Relaxed structures: Hf2ZrCN2

In Hf2ZrCN2, every Hf atom was replaced by Mo or Ta. Each began in the structure of Hf2ZrCN2, and the atoms and the lattice relaxed within its symmetry.

Hf2ZrCN2 (P3m1), relaxed in OFR2 (VASP):
{"group": "P3m1", "cell": {"a": 3.233, "c": 7.901}, "sites": [["C", "1a", 0, 0, 0.4944], ["Hf", "1a", 0, 0, 0.9992], ["Hf", "1b", "1/3", "2/3", 0.3357], ["N", "1b", "1/3", "2/3", 0.8458], ["N", "1c", "2/3", "1/3", 0.1602], ["Zr", "1c", "2/3", "1/3", 0.6647]]}

Mo2ZrCN2 (P3m1), unstable to distortion according to a learned potential, relaxed in OFR2 (VASP):
{"group": "P3m1", "cell": {"a": 3.105, "c": 7.771}, "sites": [["C", "1a", 0, 0, 0.4878], ["Mo", "1a", 0, 0, 0.0027], ["Mo", "1b", "1/3", "2/3", 0.342], ["N", "1b", "1/3", "2/3", 0.8423], ["N", "1c", "2/3", "1/3", 0.1594], ["Zr", "1c", "2/3", "1/3", 0.6658]]}

Ta2ZrCN2 (P3m1), unstable to distortion according to a learned potential, relaxed in r2SCAN (our DFT code):
{"group": "P3m1", "cell": {"a": 3.174, "c": 7.769}, "sites": [["C", "1a", 0, 0, 0.4869], ["N", "1b", "1/3", "2/3", 0.8493], ["N", "1c", "2/3", "1/3", 0.1623], ["Ta", "1a", 0, 0, 0.005], ["Ta", "1b", "1/3", "2/3", 0.332], ["Zr", "1c", "2/3", "1/3", 0.6645]]}

Ta2ZrCN2 (P3m1), unstable to distortion according to a learned potential, relaxed in PBEsol (our DFT code):
{"group": "P3m1", "cell": {"a": 3.157, "c": 7.716}, "sites": [["C", "1a", 0, 0, 0.4877], ["N", "1b", "1/3", "2/3", 0.8481], ["N", "1c", "2/3", "1/3", 0.1631], ["Ta", "1a", 0, 0, 0.0046], ["Ta", "1b", "1/3", "2/3", 0.3311], ["Zr", "1c", "2/3", "1/3", 0.6654]]}

Ta2ZrCN2 (P3m1), unstable to distortion according to a learned potential, relaxed in OFR2 (VASP):
{"group": "P3m1", "cell": {"a": 3.172, "c": 7.742}, "sites": [["C", "1a", 0, 0, 0.4877], ["N", "1b", "1/3", "2/3", 0.848], ["N", "1c", "2/3", "1/3", 0.1628], ["Ta", "1a", 0, 0, 0.0048], ["Ta", "1b", "1/3", "2/3", 0.3312], ["Zr", "1c", "2/3", "1/3", 0.6655]]}

Ta2ZrCN2 (P3m1), unstable to distortion according to a learned potential, relaxed in HSE06 (our DFT code):
{"group": "P3m1", "cell": {"a": 3.166, "c": 7.71}, "sites": [["C", "1a", 0, 0, 0.4881], ["N", "1b", "1/3", "2/3", 0.8478], ["N", "1c", "2/3", "1/3", 0.1628], ["Ta", "1a", 0, 0, 0.0054], ["Ta", "1b", "1/3", "2/3", 0.3309], ["Zr", "1c", "2/3", "1/3", 0.6649]]}

Mo2ZrCN2 (P3m1), held on the lattice of Hf2ZrCN2, relaxed in OFR2 (VASP):
{"group": "P3m1", "cell": {"a": 3.233, "c": 7.901}, "sites": [["C", "1a", 0, 0, 0.4871], ["Mo", "1a", 0, 0, 0.0067], ["Mo", "1b", "1/3", "2/3", 0.3468], ["N", "1b", "1/3", "2/3", 0.8422], ["N", "1c", "2/3", "1/3", 0.1509], ["Zr", "1c", "2/3", "1/3", 0.6663]]}
